Relaxed structures: Y2GeSiO7

A uniaxial stress strained Y2GeSiO7 along [001]. Positive strain is tensile. Indices refer to the conventional cell of the ordered crystal (Cm). The atoms and the rest of the lattice relaxed, so that the only stress is the imposed one.

Y2GeSiO7 (Cm), -0.75% uniaxial strain along [001], relaxed in PBE (VASP):
{"group": "Cm", "cell": {"a": 6.994, "b": 9.18, "c": 4.857, "beta": 102.18}, "sites": [["Ge", "2a", 0.2781, 0.5, 0.5922], ["O", "2a", 0.0109, 0, 0.5054], ["O", "2a", 0.1119, 0.5, 0.2669], ["O", "2a", 0.3901, 0, 0.7061], ["O", "4b", 0.2343, 0.1482, 0.2195], ["O", "4b", 0.2604, 0.3409, 0.7885], ["Si", "2a", 0.223, 0, 0.41], ["Y", "4b", 0.4984, 0.1928, 0.0018]]}

Y2GeSiO7 (Cm), +0.75% uniaxial strain along [001], relaxed in PBE (VASP):
{"group": "Cm", "cell": {"a": 6.969, "b": 9.123, "c": 4.93, "beta": 102.25}, "sites": [["Ge", "2a", 0.277, 0.5, 0.5908], ["O", "2a", 0.0105, 0, 0.5044], ["O", "2a", 0.1119, 0.5, 0.268], ["O", "2a", 0.3901, 0, 0.7048], ["O", "4b", 0.2348, 0.1486, 0.2208], ["O", "4b", 0.26, 0.3408, 0.788], ["Si", "2a", 0.2236, 0, 0.4108], ["Y", "4b", 0.4986, 0.1928, 0.0017]]}

Y2GeSiO7 (Cm), +1.5% uniaxial strain along [001], relaxed in PBE (VASP):
{"group": "Cm", "cell": {"a": 6.956, "b": 9.095, "c": 4.967, "beta": 102.29}, "sites": [["Ge", "2a", 0.2765, 0.5, 0.5903], ["O", "2a", 0.0103, 0, 0.504], ["O", "2a", 0.1119, 0.5, 0.2686], ["O", "2a", 0.3901, 0, 0.704], ["O", "4b", 0.235, 0.1487, 0.2214], ["O", "4b", 0.2599, 0.3408, 0.7878], ["Si", "2a", 0.2239, 0, 0.4112], ["Y", "4b", 0.4987, 0.1928, 0.0017]]}

Y2GeSiO7 (Cm), +1.5% uniaxial strain along [001], other dimensions held, relaxed in PBE (VASP):
{"group": "Cm", "cell": {"a": 6.986, "b": 9.151, "c": 4.967, "beta": 102.39}, "sites": [["Ge", "2a", 0.2778, 0.5, 0.5913], ["O", "2a", 0.01, 0, 0.5026], ["O", "2a", 0.112, 0.5, 0.2697], ["O", "2a", 0.3891, 0, 0.7037], ["O", "4b", 0.2343, 0.1482, 0.2203], ["O", "4b", 0.261, 0.3415, 0.7893], ["Si", "2a", 0.223, 0, 0.41], ["Y", "4b", 0.4987, 0.1921, 0.0017]]}
